Relaxed structures: Mg4SSeTe2

In Mg4SSeTe2, a fraction x of the Mg atoms was replaced by Zn. Every composition used one cell of 8 atoms with 4 of these sites, and the atoms and the lattice relaxed.

Mg4SSeTe2 (Pm), relaxed in PBEsol (VASP):
{"group": "Pm", "cell": {"a": 6.987, "b": 4.348, "c": 7.502, "beta": 90.09}, "sites": [["Mg", "1a", 0.4903, 0, 0.3052], ["Mg", "1a", 0.9699, 0, 0.017], ["Mg", "1b", 0.0219, 0.5, 0.4864], ["Mg", "1b", 0.5247, 0.5, 0.8576], ["S", "1a", 0.6188, 0, 0.9999], ["Se", "1a", 0.1227, 0, 0.3279], ["Te", "1b", 0.1244, 0.5, 0.8432], ["Te", "1b", 0.6233, 0.5, 0.4962]]}

Mg4SSeTe2 (Pm), relaxed in AM05 (SIESTA):
{"group": "Pm", "cell": {"a": 7.045, "b": 4.4, "c": 7.578, "beta": 90.1}, "sites": [["Mg", "1a", 0.4914, 0, 0.3053], ["Mg", "1a", 0.9714, 0, 0.0171], ["Mg", "1b", 0.0213, 0.5, 0.4876], ["Mg", "1b", 0.524, 0.5, 0.8561], ["S", "1a", 0.6191, 0, 0.9992], ["Se", "1a", 0.1228, 0, 0.329], ["Te", "1b", 0.1234, 0.5, 0.844], ["Te", "1b", 0.6227, 0.5, 0.4951]]}

Mg3ZnSSeTe2 (Pm), relaxed in AM05 (SIESTA):
{"group": "Pm", "cell": {"a": 7.035, "b": 4.292, "c": 7.477, "beta": 90.84}, "sites": [["Mg", "1a", 0.4913, 0, 0.3049], ["Mg", "1a", 0.967, 0, 0.0109], ["Mg", "1b", 0.0218, 0.5, 0.49], ["S", "1a", 0.6144, 0, 0.9922], ["Se", "1a", 0.123, 0, 0.3252], ["Te", "1b", 0.1381, 0.5, 0.8449], ["Te", "1b", 0.6241, 0.5, 0.511], ["Zn", "1b", 0.5164, 0.5, 0.8543]]}

Mg2Zn2SSeTe2 (Pm), relaxed in AM05 (SIESTA):
{"group": "Pm", "cell": {"a": 7.009, "b": 4.214, "c": 7.347, "beta": 90.37}, "sites": [["Mg", "1a", 0.4875, 0, 0.309], ["Mg", "1a", 0.9669, 0, 0.012], ["S", "1a", 0.6136, 0, 0.9934], ["Se", "1a", 0.1179, 0, 0.3347], ["Te", "1b", 0.138, 0.5, 0.8322], ["Te", "1b", 0.6381, 0.5, 0.5089], ["Zn", "1b", 0.0165, 0.5, 0.4915], ["Zn", "1b", 0.5174, 0.5, 0.8516]]}

MgZn3SSeTe2 (Pm), relaxed in AM05 (SIESTA):
{"group": "Pm", "cell": {"a": 6.904, "b": 4.181, "c": 7.228, "beta": 90.45}, "sites": [["Mg", "1a", 0.9651, 0, 0.9812], ["S", "1a", 0.6076, 0, 0.9994], ["Se", "1a", 0.1336, 0, 0.6648], ["Te", "1b", 0.1323, 0.5, 0.1683], ["Te", "1b", 0.6314, 0.5, 0.5046], ["Zn", "1a", 0.4934, 0, 0.6897], ["Zn", "1b", 0.0182, 0.5, 0.5126], ["Zn", "1b", 0.5145, 0.5, 0.1461]]}

Zn4SSeTe2 (Pm), relaxed in PBEsol (VASP):
{"group": "Pm", "cell": {"a": 6.707, "b": 4.09, "c": 7.057, "beta": 90.07}, "sites": [["S", "1a", 0.6225, 0, 0.0022], ["Se", "1a", 0.1267, 0, 0.326], ["Te", "1b", 0.1254, 0.5, 0.8405], ["Te", "1b", 0.6266, 0.5, 0.4985], ["Zn", "1a", 0.4923, 0, 0.3091], ["Zn", "1a", 0.9707, 0, 0.0132], ["Zn", "1b", 0.0157, 0.5, 0.4861], ["Zn", "1b", 0.5162, 0.5, 0.8576]]}

Zn4SSeTe2 (Pm), relaxed in AM05 (SIESTA):
{"group": "Pm", "cell": {"a": 6.765, "b": 4.143, "c": 7.151, "beta": 90.07}, "sites": [["S", "1a", 0.622, 0, 0.0012], ["Se", "1a", 0.1268, 0, 0.3265], ["Te", "1b", 0.1243, 0.5, 0.8411], ["Te", "1b", 0.6255, 0.5, 0.4982], ["Zn", "1a", 0.4939, 0, 0.3069], ["Zn", "1a", 0.9695, 0, 0.0148], ["Zn", "1b", 0.0165, 0.5, 0.4859], ["Zn", "1b", 0.5176, 0.5, 0.8588]]}
